Relaxed structures: BeCd2SeTe2

In BeCd2SeTe2, a fraction x of the Be atoms was replaced by Mg. Every composition used one cell of 12 atoms with 2 of these sites, and the atoms and the lattice relaxed.

BeCd2SeTe2 (Imm2), relaxed in PBEsol (our DFT code):
{"group": "Imm2", "cell": {"a": 4.199, "b": 4.256, "c": 18.594}, "sites": [["Be", "2a", 0, 0, 0.326], ["Cd", "2a", 0, 0, 0.6836], ["Cd", "2a", 0, 0, 0.9919], ["Se", "2b", 0, 0.5, 0.7677], ["Te", "2b", 0, 0.5, 0.0866], ["Te", "2b", 0, 0.5, 0.3942]]}

BeCd2SeTe2 (started in Imm2), relaxed in OFR2 (VASP):
{"group": "C2", "cell": {"a": 5.989, "b": 18.648, "c": 4.207, "beta": 134.6}, "sites": [["Be", "2a", 0, 0.3262, 0], ["Cd", "2a", 0, 0.6834, 0], ["Cd", "2a", 0, 0.9919, 0], ["Se", "2b", 0, 0.2674, 0.5], ["Te", "2b", 0, 0.5866, 0.5], ["Te", "2b", 0, 0.8945, 0.5]]}

MgBeCd4Se2Te4 (C2), relaxed in OFR2 (VASP):
{"group": "C2", "cell": {"a": 6.197, "b": 18.407, "c": 6.205, "beta": 90.62}, "sites": [["Be", "2b", 0, 0.1753, 0.5], ["Cd", "2a", 0, 0.0078, 0], ["Cd", "2a", 0, 0.3173, 0], ["Cd", "2b", 0, 0.5031, 0.5], ["Cd", "2b", 0, 0.8202, 0.5], ["Mg", "2a", 0, 0.6759, 0], ["Se", "4c", 0.2285, 0.238, 0.7265], ["Te", "4c", 0.2327, 0.0994, 0.2719], ["Te", "4c", 0.2486, 0.9128, 0.7569]]}

MgCd2SeTe2 (Imm2), relaxed in PBEsol (our DFT code):
{"group": "Imm2", "cell": {"a": 4.487, "b": 4.492, "c": 18.775}, "sites": [["Cd", "2b", 0, 0.5, 0.0012], ["Cd", "2b", 0, 0.5, 0.324], ["Mg", "2b", 0, 0.5, 0.6764], ["Se", "2a", 0, 0, 0.7466], ["Te", "2a", 0, 0, 0.0896], ["Te", "2a", 0, 0, 0.4122]]}

MgCd2SeTe2 (started in Imm2), relaxed in OFR2 (VASP):
{"group": "C2", "cell": {"a": 6.339, "b": 18.769, "c": 4.48, "beta": 134.95}, "sites": [["Cd", "2a", 0, 0.6765, 0], ["Cd", "2a", 0, 0.9984, 0], ["Mg", "2a", 0, 0.3237, 0], ["Se", "2b", 0, 0.2544, 0.5], ["Te", "2b", 0, 0.5877, 0.5], ["Te", "2b", 0, 0.9092, 0.5]]}
